Relaxed structures: W4S5Se3

In W4S5Se3, one S atom in 15 (site 4 of 5) was replaced by N or Cl. All runs used one cell of 36 atoms, in which the atoms and the lattice relaxed.

W4S5Se3 (P3m1), relaxed in PBE+D3(BJ) (VASP):
{"group": "P3m1", "cell": {"a": 3.199, "c": 24.763}, "sites": [["S", "1a", 0, 0, 0.3155], ["S", "1a", 0, 0, 0.4415], ["S", "1a", 0, 0, 0.9376], ["S", "1b", "1/3", "2/3", 0.5594], ["S", "1b", "1/3", "2/3", 0.6853], ["Se", "1a", 0, 0, 0.8054], ["Se", "1b", "1/3", "2/3", 0.0571], ["Se", "1b", "1/3", "2/3", 0.1958], ["W", "1a", 0, 0, 0.1265], ["W", "1a", 0, 0, 0.6223], ["W", "1b", "1/3", "2/3", 0.3785], ["W", "1b", "1/3", "2/3", 0.8751]]}

N substituting for S (site 4 of 5) in W4S5Se3 (P3m1), 1 in 15, spin-polarized, relaxed in PBE+D3(BJ) (VASP):
{"group": "P31m", "cell": {"a": 5.528, "c": 24.64}, "sites": [["N", "1a", 0, 0, 0.577], ["S", "1a", 0, 0, 0.0619], ["S", "1a", 0, 0, 0.6871], ["S", "2b", "1/3", "2/3", 0.0619], ["S", "2b", "1/3", "2/3", 0.5559], ["S", "2b", "1/3", "2/3", 0.6801], ["S", "3c", 0, 0.3327, 0.4419], ["S", "3c", 0, 0.3335, 0.3151], ["Se", "1a", 0, 0, 0.195], ["Se", "2b", "1/3", "2/3", 0.1949], ["Se", "3c", 0, 0.333, 0.9429], ["Se", "3c", 0, 0.3342, 0.8032], ["W", "1a", 0, 0, 0.3784], ["W", "1a", 0, 0, 0.8729], ["W", "2b", "1/3", "2/3", 0.3785], ["W", "2b", "1/3", "2/3", 0.8732], ["W", "3c", 0, 0.3165, 0.6185], ["W", "3c", 0, 0.3333, 0.1247]]}

Cl substituting for S (site 4 of 5) in W4S5Se3 (P3m1), 1 in 15, spin-polarized, relaxed in PBE+D3(BJ) (VASP):
{"group": "P31m", "cell": {"a": 5.542, "c": 24.782}, "sites": [["Cl", "1a", 0, 0, 0.4435], ["S", "1a", 0, 0, 0.318], ["S", "1a", 0, 0, 0.9376], ["S", "2b", "1/3", "2/3", 0.3131], ["S", "2b", "1/3", "2/3", 0.4421], ["S", "2b", "1/3", "2/3", 0.9376], ["S", "3c", 0, 0.6664, 0.5597], ["S", "3c", 0, 0.6665, 0.6856], ["Se", "1a", 0, 0, 0.8055], ["Se", "2b", "1/3", "2/3", 0.8055], ["Se", "3c", 0, 0.6665, 0.057], ["Se", "3c", 0, 0.6671, 0.1956], ["W", "1a", 0, 0, 0.1262], ["W", "1a", 0, 0, 0.6227], ["W", "2b", "1/3", "2/3", 0.1263], ["W", "2b", "1/3", "2/3", 0.6227], ["W", "3c", 0, 0.6498, 0.3775], ["W", "3c", 0, 0.6665, 0.8752]]}
